Relaxed structures: TiTa2NbC4

Biaxial strain was applied to TiTa2NbC4 in the (010) plane. Positive strain is tensile. Indices refer to the conventional cell of the ordered crystal (Cm). The atoms and the rest of the lattice relaxed, so that the only stress is the imposed one.

TiTa2NbC4 (Cm), -3% biaxial strain in the (010) plane, relaxed in PBEsol (GPAW):
{"group": "Cm", "cell": {"a": 10.038, "b": 3.18, "c": 5.239, "beta": 100.03}, "sites": [["C", "2a", 0.1263, 0.5, 0.8803], ["C", "2a", 0.1275, 0, 0.3723], ["C", "2a", 0.3732, 0, 0.1264], ["C", "2a", 0.3732, 0.5, 0.6211], ["Nb", "2a", 0.499, 0, 0.4978], ["Ta", "2a", 0.0009, 0, 0.0022], ["Ta", "2a", 0.2497, 0, 0.7494], ["Ti", "2a", 0.2503, 0.5, 0.2505]]}

TiTa2NbC4 (Cm), -1.5% biaxial strain in the (010) plane, relaxed in PBEsol (GPAW):
{"group": "Cm", "cell": {"a": 10.194, "b": 3.149, "c": 5.32, "beta": 100.03}, "sites": [["C", "2a", 0.1261, 0.5, 0.8797], ["C", "2a", 0.1275, 0, 0.3724], ["C", "2a", 0.3732, 0, 0.126], ["C", "2a", 0.3734, 0.5, 0.622], ["Nb", "2a", 0.4987, 0, 0.4976], ["Ta", "2a", 0.0011, 0, 0.0026], ["Ta", "2a", 0.2496, 0, 0.7493], ["Ti", "2a", 0.2503, 0.5, 0.2506]]}

TiTa2NbC4 (Cm), +1.5% biaxial strain in the (010) plane, relaxed in PBEsol (GPAW):
{"group": "Cm", "cell": {"a": 10.504, "b": 3.095, "c": 5.482, "beta": 100.03}, "sites": [["C", "2a", 0.1264, 0, 0.3762], ["C", "2a", 0.1267, 0.5, 0.8748], ["C", "2a", 0.3726, 0.5, 0.6275], ["C", "2a", 0.3742, 0, 0.1216], ["Nb", "2a", 0.0018, 0.5, 0.503], ["Ta", "2a", 0.2506, 0.5, 0.2511], ["Ta", "2a", 0.4983, 0.5, 0.9965], ["Ti", "2a", 0.2495, 0, 0.7493]]}

TiTa2NbC4 (Cm), +3% biaxial strain in the (010) plane, relaxed in PBEsol (GPAW):
{"group": "Cm", "cell": {"a": 10.659, "b": 3.071, "c": 5.563, "beta": 100.03}, "sites": [["C", "2a", 0.1262, 0, 0.3752], ["C", "2a", 0.1266, 0.5, 0.8752], ["C", "2a", 0.3726, 0.5, 0.6275], ["C", "2a", 0.3744, 0, 0.1223], ["Nb", "2a", 0.0021, 0.5, 0.5033], ["Ta", "2a", 0.2507, 0.5, 0.2514], ["Ta", "2a", 0.4979, 0.5, 0.9958], ["Ti", "2a", 0.2494, 0, 0.7494]]}

TiTa2NbC4 (Cm), +3% biaxial strain in the (010) plane, other dimensions held, relaxed in PBEsol (GPAW):
{"group": "Cm", "cell": {"a": 10.659, "b": 3.12, "c": 5.563, "beta": 100.03}, "sites": [["C", "2a", 0.1262, 0.5, 0.8756], ["C", "2a", 0.1264, 0, 0.3752], ["C", "2a", 0.373, 0.5, 0.6272], ["C", "2a", 0.3743, 0, 0.1222], ["Nb", "2a", 0.0022, 0.5, 0.5033], ["Ta", "2a", 0.2507, 0.5, 0.2513], ["Ta", "2a", 0.4978, 0.5, 0.996], ["Ti", "2a", 0.2494, 0, 0.7493]]}
